Relaxed structures: In5GaAs3Sb3

One point defect at a time was put into In5GaAs3Sb3: As vacancy (site 1 of 3); As-on-Sb antisite (site 1 of 3). The perfect cell has 24 atoms. Its lattice was held, and the atoms relaxed.

A neutral As vacancy (site 1 of 3) in In5GaAs3Sb3 (Pm), 24-atom cell, relaxed in PBEsol (VASP):
23
Lattice="0 -8.8122 0 7.6547 -4.4061 -0.0038 -0.0053 4.4061 10.8148" pbc="T T T"
In 6.617 -11.2 0.507
In 6.617 -6.424 0.507
In 2.366 -4.406 1.003
In 2.94 -8.812 1.366
Sb 6.523 -11.051 3.406
Sb 6.523 -6.574 3.406
As 2.486 -4.406 3.679
As 2.487 0 3.961
Ga 1.302 -6.52 4.497
In 5.07 -4.406 4.516
Ga 1.302 -2.292 4.497
In 5.158 -8.812 4.556
Sb 1.083 -6.359 7.167
As 5.122 -4.406 7.176
Sb 1.083 -2.453 7.167
As 5.066 0 7.271
In 3.758 -6.575 7.95
In 3.758 -2.237 7.95
In 0.017 0 8.022
In 7.262 -8.812 8.898
As 7.625 -4.406 10.68
Sb 3.807 -2.169 10.798
Sb 3.807 2.169 10.798

A neutral As-on-Sb antisite (site 1 of 3) in In5GaAs3Sb3 (Pm), 24-atom cell, relaxed in PBEsol (VASP):
24
Lattice="0 -8.8122 0 7.6547 -4.4061 -0.0038 -0.0053 4.4061 10.8148" pbc="T T T"
Sb 3.811 -2.203 0.037
As 3.816 -6.609 0.05
In 6.483 -11.015 0.815
In 6.383 -6.609 0.817
In 2.495 -8.731 0.977
In 2.495 -4.487 0.977
Sb 6.479 -11.015 3.618
Sb 6.455 -6.609 3.635
As 2.459 -4.424 3.664
As 2.459 0.018 3.664
Ga 1.35 -6.609 4.45
Ga 1.361 -2.203 4.406
In 4.998 -8.828 4.58
In 4.998 -4.39 4.58
Sb 1.296 -6.609 7.081
Sb 1.31 -2.203 7.068
As 5.086 -4.379 7.248
As 5.086 -0.027 7.248
In 7.588 -8.805 8.101
In 3.905 -6.609 8.063
In 7.588 -4.413 8.101
In 3.873 -2.203 8.205
As 0.012 -4.414 10.768
As 0.012 0.008 10.768
